Cd2Mg3S4Te (R3m)

This crystal was derived from Cd2Zn3S4Te (R3m; itself made from ZnS by substitution) by replacing Zn by Mg.

How was it computed?
PBE: plane-wave DFT (VASP), gave the structure
PET-OMat-S: machine-learned potential, relaxed for itself
r2SCAN: meta-GGA DFT (VASP), at the PBE geometry
LDA: plane-wave DFT (Quantum ESPRESSO), at the PBE geometry

Computing times, on virtual CPUs of a shared server
Method | k-points | One run
PBE (VASP) | 7×7×7 | not given
LDA (Quantum ESPRESSO) | 7×7×7 | 9 min on 2 CPUs
r2SCAN (VASP) | 7×7×7 | not given
PET-OMat-S | n/a | under 1 s on 1 CPU
One run is the wall time to compute the 10-atom cell from scratch, at fixed geometry with those k-points, plus any analysis of its bands, orbitals and charges, which differs between methods.

Spin-orbit coupling is left out of the properties listed below, though the crystal holds Te. The formation energy's elemental references include the S8 molecule.

What does the calculation predict?
Band gap (eV): PBE gives 0.36, r2SCAN gives 0.79, LDA gives 0.15
Formation energy (eV/atom): PBE gives −1.004, PET-OMat-S gives −1.012
Volume per atom (Å³): PBE gives 26.07, PET-OMat-S gives 26.12
Bulk modulus (GPa): PET-OMat-S gives 48
Harmonic-mean electron mass (m_e): PBE gives 0.168
Harmonic-mean hole mass (m_e): PBE gives 0.31

In PBE the gap is direct; the valence edge is mainly Te p; the conduction edge is mainly S s and Cd s. Local-orbital PBE in the program CP2K has no result, as it failed a test of convergence.

What is known of its stability?
At 0 K, PET-OMat-S finds no imaginary vibration in a supercell of 40 atoms.

Where are the atoms?
data_Cd2Mg3S4Te
_symmetry_space_group_name_H-M 'R3m'
_symmetry_Int_Tables_number 160
_cell_length_a 4.193
_cell_length_b 4.193
_cell_length_c 51.363
_cell_angle_alpha 90
_cell_angle_beta 90
_cell_angle_gamma 120
loop_
_atom_site_label
_atom_site_fract_x
_atom_site_fract_y
_atom_site_fract_z
S1 0 0 0.6815
S2 0 0 0.076
S3 0 0 0.2199
S4 0 0 0.9536
Mg1 0 0 0.7294
Mg2 0 0 0.54
Mg3 0 0 0.0017
Cd1 0 0 0.1258
Cd2 0 0 0.2702
Te1 0 0 0.4851